Relaxed structures: RuAgBi2O6

One point defect at a time was put into RuAgBi2O6: O vacancy (site 1 of 2); Bi vacancy (site 2 of 2); F interstitial. The perfect cell has 30 atoms. Its lattice was held, and the atoms relaxed.

RuAgBi2O6 (R3), spin-polarized, relaxed in r2SCAN:
{"group": "R3", "cell": {"a": 5.843, "c": 14.181}, "sites": [["Ag", "3a", 0, 0, 0.9993], ["Bi", "3a", 0, 0, 0.2496], ["Bi", "3a", 0, 0, 0.7618], ["O", "9b", 0.0178, 0.41, 0.1985], ["O", "9b", 0.0804, 0.6751, 0.0383], ["Ru", "3a", 0, 0, 0.4643]]}

A neutral O vacancy (site 1 of 2) in RuAgBi2O6 (R3), 30-atom cell, spin-polarized, relaxed in r2SCAN:
29
Lattice="-5.8427 0 0 2.9213 -5.0599 0 0 0 14.1811" pbc="T T T"
Ag -0.003 -0.03 0.048
O -2.215 -3.037 0.518
O -2.138 -0.446 0.543
O -4.429 -1.676 0.55
Bi -0.006 -3.419 1.35
Ru -2.918 -1.73 1.852
O -4.004 -3.085 2.79
O -1.258 -2.052 2.813
O -3.481 -0.127 2.805
Bi -0.026 -0.008 3.505
Ag 0.004 -3.403 4.78
O -2.243 -3.753 5.196
O -1.455 -0.119 5.246
O -4.884 -1.363 5.323
Bi -2.917 -1.665 6.148
Ru -2.835 -5.016 6.581
O -3.704 -3.532 7.543
O -4.009 -0.124 7.57
Bi 0.02 -3.332 8.236
Ag -2.92 -1.622 9.382
O 0.645 -4.593 9.868
O -1.59 -3.233 10.059
O 0.791 -2.013 10.063
Bi -2.905 -4.978 10.867
Ru -0.037 -3.299 11.296
O -1.122 -4.675 12.231
O 1.621 -3.673 12.267
O -0.587 -1.769 12.321
Bi -2.944 -1.699 13

A neutral O vacancy (site 1 of 2) in RuAgBi2O6 (R3), 30-atom cell, spin-polarized, relaxed in PBEsol (doubtful):
29
Lattice="-5.7648 0 0 2.8824 -4.9925 0 0 0 14.3864" pbc="T T T"
O -2.162 -2.991 0.535
O -4.422 -1.669 0.589
O -2.134 -0.386 0.581
Bi -0.03 -3.361 1.425
Ru -2.903 -1.698 1.837
O -3.921 -3.1 2.803
O -1.232 -1.951 2.832
O -3.536 -0.135 2.831
Bi -0.034 -0.029 3.544
Ag 0.01 -3.361 4.844
O -2.185 -3.744 5.339
O -1.473 -0.123 5.371
O -4.824 -1.422 5.527
Bi -2.772 -1.653 6.37
Ru -5.669 -0.03 6.668
O -3.584 -3.637 7.708
O -3.941 -0.16 7.673
Bi 0.018 -3.26 8.34
Ag -2.875 -1.583 9.605
O 0.693 -4.514 10.037
O -1.546 -3.216 10.112
O 0.758 -1.928 10.146
Bi -2.9 -4.905 11.001
Ru -0.038 -3.24 11.397
O -1.062 -4.615 12.358
O 1.628 -3.502 12.395
O -0.676 -1.688 12.409
Bi -2.916 -1.636 13.16
Ag -0.018 -0.012 14.372

A neutral Bi vacancy (site 2 of 2) in RuAgBi2O6 (R3), 30-atom cell, spin-polarized, relaxed in r2SCAN:
29
Lattice="-5.8427 0 0 2.9213 -5.0599 0 0 0 14.1811" pbc="T T T"
Ag 0 0 0.008
O -2.196 -3.007 0.51
O -4.428 -1.655 0.51
O -2.141 -0.398 0.51
Bi 0 -3.373 1.314
Ru -2.921 -1.687 1.927
O -4.021 -2.915 2.739
O -1.308 -2.025 2.739
O -3.435 -0.12 2.739
Ag 0 -3.373 4.425
O 1.299 -4.918 5.521
O -1.988 -3.726 5.521
O 0.688 -1.476 5.521
Bi -2.921 -1.687 6.254
Ru 0 0 6.447
O -3.534 -3.456 7.581
O -1.083 -1.332 7.581
O -4.148 -0.272 7.581
Bi 0 -3.373 8.137
Ag -2.921 -1.687 9.482
O 0.742 -4.685 9.986
O -1.507 -3.36 9.986
O 0.766 -2.075 9.986
Bi 0 0 10.773
Ru 0 -3.373 11.262
O -1.071 -4.672 12.229
O 1.66 -3.651 12.229
O -0.589 -1.797 12.229
Bi -2.921 -1.687 13.005

A neutral Bi vacancy (site 2 of 2) in RuAgBi2O6 (R3), 30-atom cell, spin-polarized, relaxed in PBEsol:
29
Lattice="-5.7648 0 0 2.8824 -4.9925 0 0 0 14.3864" pbc="T T T"
O -2.189 -2.996 0.546
O -4.383 -1.599 0.546
O -2.076 -0.397 0.546
Bi 0 -3.328 1.36
Ru -2.882 -1.664 1.936
O -3.994 -2.864 2.78
O -1.287 -2.027 2.78
O -3.366 -0.101 2.78
Ag 0 -3.328 4.48
O 1.265 -4.833 5.636
O -1.936 -3.672 5.636
O 0.67 -1.48 5.636
Bi -2.882 -1.664 6.331
Ru 0 0 6.579
O -3.48 -3.417 7.707
O -1.066 -1.305 7.707
O -4.102 -0.271 7.707
Bi 0 -3.328 8.248
Ag -2.882 -1.664 9.575
O 0.733 -4.641 10.143
O -1.504 -3.307 10.143
O 0.77 -2.037 10.143
Bi 0 0 10.932
Ru 0 -3.328 11.401
O -1.044 -4.645 12.373
O 1.662 -3.574 12.373
O -0.618 -1.766 12.373
Bi -2.882 -1.664 13.205
Ag 0 0 14.258

A neutral F interstitial in RuAgBi2O6 (R3), 30-atom cell, spin-polarized, relaxed in r2SCAN:
31
Lattice="-5.8427 0 0 2.9213 -5.0599 0 0 0 14.1811" pbc="T T T"
Ag 2.809 -5.023 0.017
O -2.273 -0.402 0.429
O -2.349 -2.961 0.455
O -4.531 -1.59 0.488
Bi -0.066 -3.312 1.118
Ru -3.001 -1.617 1.755
O 1.64 -3.176 2.546
O -1.165 -1.709 2.53
O -3.58 -0.063 2.705
Bi 2.759 -4.94 3.508
F -2.732 -2.623 4.355
Ag 0.048 -3.217 4.519
O 1.657 -4.912 5.393
O -4.9 -1.23 5.577
O -1.449 -3.605 6.228
Bi -2.751 -1.716 6.306
Ru -2.7 -5.024 6.815
O -3.574 -3.439 7.642
O -0.913 -1.191 7.739
O -4.178 -0.341 8.004
Bi -0.055 -3.399 8.261
Ag -2.972 -1.729 9.555
O 0.649 -4.721 10.128
O -1.559 -3.329 10.055
O 0.749 -2.092 10.168
Bi -0.067 -0.046 10.832
Ru -0.083 -3.391 11.368
O -1.213 -4.673 12.314
O -0.698 -1.777 12.322
O 1.546 -3.687 12.38
Bi -3.025 -1.708 12.884

A neutral F interstitial in RuAgBi2O6 (R3), 30-atom cell, spin-polarized, relaxed in PBEsol (doubtful):
31
Lattice="-5.7648 0 0 2.8824 -4.9925 0 0 0 14.3864" pbc="T T T"
O -2.384 -0.29 0.436
O -2.379 -2.923 0.51
O -4.61 -1.583 0.476
Bi -0.209 -3.238 1.297
Ru -3.092 -1.563 1.732
O -1.331 -1.615 2.535
O -0.839 -4.991 2.722
O 1.572 -2.982 2.68
Bi 2.726 -4.869 3.573
F -2.474 -2.836 4.441
Ag 0.194 -3.127 4.69
O -4.733 -1.072 5.549
O 1.635 -4.87 5.562
O -1.235 -3.526 6.422
Bi -2.564 -1.657 6.378
Ru -2.561 -4.969 6.898
O -3.414 -3.451 7.753
O -0.809 -1.219 7.814
O -3.927 -0.451 8.011
Bi 0.033 -3.388 8.355
Ag -2.939 -1.763 9.652
O -1.556 -3.339 10.178
O 0.643 -4.719 10.305
O 0.734 -2.058 10.337
Bi -0.103 -0.044 11.032
Ru -0.109 -3.357 11.49
O -0.79 -1.777 12.435
O -1.21 -4.645 12.458
O 1.542 -3.609 12.49
Bi -3.052 -1.66 13.068
Ag 2.651 -4.945 14.378
